Computed properties of Ag4HgGe2O7 (Cc)

Ag4HgGe2O7 was modelled from Ag4HgGe2S7 (Cc) by replacing S by O.

Method
Structure relaxed by r2SCAN in the program VASP. Also run on that structure: G0W0@r2SCAN (VASP). Relaxed separately: PBEsol (VASP).

Computing times, on virtual CPUs of a shared Intel Xeon server
Method | k-points | One run
r2SCAN (VASP) | 4×4×3 | not given
r2SCAN (GPAW) | 4×4×3 | 75 min on 8 CPUs
PBEsol (VASP) | 4×4×3 | not given
B1WC (VASP) | 2×2×2 | not given
HSE06 (VASP) | 2×2×2 | not given
G0W0@r2SCAN (VASP) | 2×2×1 | not given
One run is the wall time to compute the 28-atom cell from scratch, at fixed geometry with those k-points, plus any analysis of its bands, orbitals and charges, which differs between methods.

The G0W0@r2SCAN gap is rough, as its basis and k-mesh aren't fully converged. Spin-orbit coupling is left out of the properties listed below, though the crystal holds Hg.

Structure
The crystal is monoclinic, Cc (No. 9), with a = 14.377 Å, b = 5.852 Å, c = 9.805 Å, β = 96.5°. Its sites are O 4a (0.0435, 0.634, 0.286), 4a (0.1043, 0.055, 0.172), 4a (0.1541, 0.620, 0.058), 4a (0.2401, 0.234, 0.823), 4a (0.3237, 0.342, 0.254), 4a (0.3849, 0.240, 0.636), 4a (0.4299, 0.673, 0.427); Ge 4a (0.1325, 0.232, 0.705), 4a (0.3476, 0.634, 0.282); Ag 4a (0.0074, 0.197, 0.980), 4a (0.0890, 0.241, 0.360), 4a (0.2109, 0.246, 0.055), 4a (0.2763, 0.177, 0.445); Hg 4a (0.4175, 0.136, 0.117). Hg has 4 O at 2.19 to 2.34 Å; Ge has 4 O at 1.74 to 1.82 Å.

Properties
Property | Method and value
Band gap (eV) | r2SCAN gives 0.16, G0W0@r2SCAN gives 0.71, PBEsol gives 0.06
Formation energy (eV/atom) | r2SCAN gives −0.874, PBEsol gives −0.778
Volume per atom (Å³) | r2SCAN gives 14.64, PBEsol gives 14.27

Stability
At 0 K, the machine-learned potential MACE-MPA-0+D3(BJ) finds no imaginary vibration at the zone centre.